Relaxed structures: SnSi2Ge3

In SnSi2Ge3, a fraction x of the Sn atoms was replaced by Pb. Every composition used one cell of 12 atoms with 2 of these sites, and the atoms and the lattice relaxed.

SnSi2Ge3 (P1), relaxed in PBEsol (GPAW):
12
Lattice="6.7136 2.0241 -0.001 -2.4422 4.0486 5.2004 -2.4421 -4.0483 5.2002" pbc="T T T"
Si 1.165 0 2.165
Si -1.123 0 2.7
Ge -1.785 -2.024 3.88
Ge -1.785 2.024 3.88
Ge 2.485 0 4.173
Ge 2.485 4.048 4.173
Sn 1.842 -2.024 5.662
Sn 1.841 2.024 5.662
Ge -0.756 -2.024 6.119
Ge -0.756 2.025 6.12
Si -1.277 0 7.365
Si -3.565 0 7.9

PbSi2Ge3 (P1), relaxed in PBEsol (GPAW):
12
Lattice="6.7861 2.0335 -0.0187 -2.4809 4.0623 5.2801 -2.482 -4.0677 5.2836" pbc="T T T"
Si 1.163 0 2.191
Si -1.111 -0.002 2.782
Ge -1.807 -2.034 3.944
Ge -1.806 2.031 3.943
Ge 2.527 -0.003 4.17
Ge 2.528 4.062 4.168
Pb 1.841 -2.035 5.755
Pb 1.842 2.03 5.753
Ge -0.83 -2.035 6.214
Ge -0.829 2.03 6.212
Si -1.319 -0.002 7.472
Si -3.592 -0.004 8.064
